Relaxed structures: Zr2TiMo3N6

In Zr2TiMo3N6, every Ti atom was replaced by V or W. Each began in the structure of Zr2TiMo3N6, and the atoms and the lattice relaxed within its symmetry.

Zr2TiMo3N6 (P312), relaxed in optB86b-vdW (VASP):
{"group": "P312", "cell": {"a": 5.066, "c": 5.743}, "sites": [["Mo", "1c", "1/3", "2/3", 0], ["Mo", "1e", "2/3", "1/3", 0], ["Mo", "1f", "2/3", "1/3", 0.5], ["N", "6l", 0.3362, 0.007, 0.2378], ["Ti", "1a", 0, 0, 0], ["Zr", "1b", 0, 0, 0.5], ["Zr", "1d", "1/3", "2/3", 0.5]]}

Zr2TiMo3N6 (P312), relaxed in r2SCAN+SOC (our DFT code):
{"group": "P312", "cell": {"a": 5.08, "c": 5.724}, "sites": [["Mo", "1c", "1/3", "2/3", 0], ["Mo", "1e", "2/3", "1/3", 0], ["Mo", "1f", "2/3", "1/3", 0.5], ["N", "6l", 0.3345, 0.0064, 0.237], ["Ti", "1a", 0, 0, 0], ["Zr", "1b", 0, 0, 0.5], ["Zr", "1d", "1/3", "2/3", 0.5]]}

Zr2TiMo3N6 (P312), relaxed in HSE06 (our DFT code):
{"group": "P312", "cell": {"a": 5.042, "c": 5.697}, "sites": [["Mo", "1c", "1/3", "2/3", 0], ["Mo", "1e", "2/3", "1/3", 0], ["Mo", "1f", "2/3", "1/3", 0.5], ["N", "6l", 0.3342, 0.0068, 0.237], ["Ti", "1a", 0, 0, 0], ["Zr", "1b", 0, 0, 0.5], ["Zr", "1d", "1/3", "2/3", 0.5]]}

Zr2TiMo3N6 (P312), relaxed in LDA (SIESTA):
{"group": "P312", "cell": {"a": 5.017, "c": 5.684}, "sites": [["Mo", "1c", "1/3", "2/3", 0], ["Mo", "1e", "2/3", "1/3", 0], ["Mo", "1f", "2/3", "1/3", 0.5], ["N", "6l", 0.3367, 0.0073, 0.2377], ["Ti", "1a", 0, 0, 0], ["Zr", "1b", 0, 0, 0.5], ["Zr", "1d", "1/3", "2/3", 0.5]]}

Zr2VMo3N6 (P312), unstable to distortion according to a learned potential, relaxed in PBEsol (our DFT code):
{"group": "P312", "cell": {"a": 5.002, "c": 5.688}, "sites": [["Mo", "1c", "1/3", "2/3", 0], ["Mo", "1e", "2/3", "1/3", 0], ["Mo", "1f", "2/3", "1/3", 0.5], ["N", "6l", 0.3344, 0.0065, 0.2357], ["V", "1a", 0, 0, 0], ["Zr", "1b", 0, 0, 0.5], ["Zr", "1d", "1/3", "2/3", 0.5]]}

Zr2VMo3N6 (P312), unstable to distortion according to a learned potential, relaxed in optB86b-vdW (VASP):
{"group": "P312", "cell": {"a": 5.037, "c": 5.721}, "sites": [["Mo", "1c", "1/3", "2/3", 0], ["Mo", "1e", "2/3", "1/3", 0], ["Mo", "1f", "2/3", "1/3", 0.5], ["N", "6l", 0.3338, 0.006, 0.2358], ["V", "1a", 0, 0, 0], ["Zr", "1b", 0, 0, 0.5], ["Zr", "1d", "1/3", "2/3", 0.5]]}

Zr2VMo3N6 (P312), unstable to distortion according to a learned potential, relaxed in r2SCAN+SOC (our DFT code):
{"group": "P312", "cell": {"a": 5.049, "c": 5.704}, "sites": [["Mo", "1c", "1/3", "2/3", 0], ["Mo", "1e", "2/3", "1/3", 0], ["Mo", "1f", "2/3", "1/3", 0.5], ["N", "6l", 0.3331, 0.0057, 0.2353], ["V", "1a", 0, 0, 0], ["Zr", "1b", 0, 0, 0.5], ["Zr", "1d", "1/3", "2/3", 0.5]]}

Zr2VMo3N6 (P312), unstable to distortion according to a learned potential, relaxed in HSE06 (our DFT code):
{"group": "P312", "cell": {"a": 5.009, "c": 5.673}, "sites": [["Mo", "1c", "1/3", "2/3", 0], ["Mo", "1e", "2/3", "1/3", 0], ["Mo", "1f", "2/3", "1/3", 0.5], ["N", "6l", 0.3338, 0.0063, 0.2359], ["V", "1a", 0, 0, 0], ["Zr", "1b", 0, 0, 0.5], ["Zr", "1d", "1/3", "2/3", 0.5]]}

Zr2VMo3N6 (P312), unstable to distortion according to a learned potential, relaxed in LDA (SIESTA):
{"group": "P312", "cell": {"a": 4.986, "c": 5.667}, "sites": [["Mo", "1c", "1/3", "2/3", 0], ["Mo", "1e", "2/3", "1/3", 0], ["Mo", "1f", "2/3", "1/3", 0.5], ["N", "6l", 0.334, 0.0063, 0.2358], ["V", "1a", 0, 0, 0], ["Zr", "1b", 0, 0, 0.5], ["Zr", "1d", "1/3", "2/3", 0.5]]}

Zr2WMo3N6 (P312), unstable to distortion according to a learned potential, relaxed in PBEsol (our DFT code):
{"group": "P312", "cell": {"a": 5.018, "c": 5.762}, "sites": [["Mo", "1c", "1/3", "2/3", 0], ["Mo", "1e", "2/3", "1/3", 0], ["Mo", "1f", "2/3", "1/3", 0.5], ["N", "6l", 0.3357, 0.0051, 0.2395], ["W", "1a", 0, 0, 0], ["Zr", "1b", 0, 0, 0.5], ["Zr", "1d", "1/3", "2/3", 0.5]]}

Zr2WMo3N6 (P312), unstable to distortion according to a learned potential, relaxed in optB86b-vdW (VASP):
{"group": "P312", "cell": {"a": 5.051, "c": 5.799}, "sites": [["Mo", "1c", "1/3", "2/3", 0], ["Mo", "1e", "2/3", "1/3", 0], ["Mo", "1f", "2/3", "1/3", 0.5], ["N", "6l", 0.3352, 0.0045, 0.2398], ["W", "1a", 0, 0, 0], ["Zr", "1b", 0, 0, 0.5], ["Zr", "1d", "1/3", "2/3", 0.5]]}

Zr2WMo3N6 (P312), unstable to distortion according to a learned potential, relaxed in r2SCAN+SOC (our DFT code):
{"group": "P312", "cell": {"a": 5.057, "c": 5.787}, "sites": [["Mo", "1c", "1/3", "2/3", 0], ["Mo", "1e", "2/3", "1/3", 0], ["Mo", "1f", "2/3", "1/3", 0.5], ["N", "6l", 0.3339, 0.0039, 0.2395], ["W", "1a", 0, 0, 0], ["Zr", "1b", 0, 0, 0.5], ["Zr", "1d", "1/3", "2/3", 0.5]]}

Zr2WMo3N6 (P312), unstable to distortion according to a learned potential, relaxed in HSE06 (our DFT code):
{"group": "P312", "cell": {"a": 5.026, "c": 5.749}, "sites": [["Mo", "1c", "1/3", "2/3", 0], ["Mo", "1e", "2/3", "1/3", 0], ["Mo", "1f", "2/3", "1/3", 0.5], ["N", "6l", 0.3344, 0.0041, 0.2399], ["W", "1a", 0, 0, 0], ["Zr", "1b", 0, 0, 0.5], ["Zr", "1d", "1/3", "2/3", 0.5]]}

Zr2WMo3N6 (P312), unstable to distortion according to a learned potential, relaxed in LDA (SIESTA):
{"group": "P312", "cell": {"a": 5.002, "c": 5.742}, "sites": [["Mo", "1c", "1/3", "2/3", 0], ["Mo", "1e", "2/3", "1/3", 0], ["Mo", "1f", "2/3", "1/3", 0.5], ["N", "6l", 0.3358, 0.0051, 0.2396], ["W", "1a", 0, 0, 0], ["Zr", "1b", 0, 0, 0.5], ["Zr", "1d", "1/3", "2/3", 0.5]]}
